Computed properties of ZnHgB4C2Si2 (Pm)

This crystal was built from CdB2CGe (Pmn21; itself made from MgB2C2 by substitution) by replacing Cd by Hg, then replacing Ge by Si, then replacing 50% of the Hg by Zn in an ordered pattern.

The geometry is from PBEsol (GPAW, 500 eV cutoff) under symmetry constraints. Values from the machine-learned potential PET-MAD-S 1.6 follow a separate relaxation.

Computing times, on virtual CPUs of a shared server
Method | k-points | One run
PBEsol (GPAW) | 12×3×9 | 3.8 min on 2 CPUs
SCAN (GPAW) | 12×3×9 | 3.4 min on 6 CPUs
PET-MAD-S 1.6 | n/a | under 1 s on 1 CPU
One run is the wall time to compute the 10-atom cell from scratch, at fixed geometry with those k-points, plus any analysis of its bands, orbitals and charges, which differs between methods.

A machine-learned potential finds that this structure, once disturbed, distorts and gains at least 6 meV per atom. The density of states is a broadened average over interpolated bands, and can be 20% or more from the value at the Fermi level itself. The formation energy's elemental references include diamond-cubic C.

The crystal is monoclinic (Pm). Its primitive cell in POSCAR format:
ZnHgB4C2Si2
1.0
2.8919 0 0
0 11.3115 0.0516
0 0.0189 3.947
B C Si Zn Hg
4 2 2 1 1
Direct
0 0.0119 0.5801
0 0.6053 0.6329
0.5 0.4136 0.1394
0.5 0.9678 0.0804
0 0.9382 0.9217
0.5 0.0412 0.4188
0 0.544 0.1385
0.5 0.4752 0.641
0 0.7812 0.7248
0.5 0.2215 0.2224

At 0 K, PET-MAD-S 1.6 finds almost no stiffness against one strain. In PBEsol it is unstable against its elements.

Method | Formation energy (eV/atom) | Volume per atom (Å³) | Density of states within 0.4 eV of E_F (states/eV per atom)
PBEsol | 0.430 | 12.91 | 0.12
PET-MAD-S 1.6 | 0.386 | 13.14 | n/a

It has no band gap in PBEsol.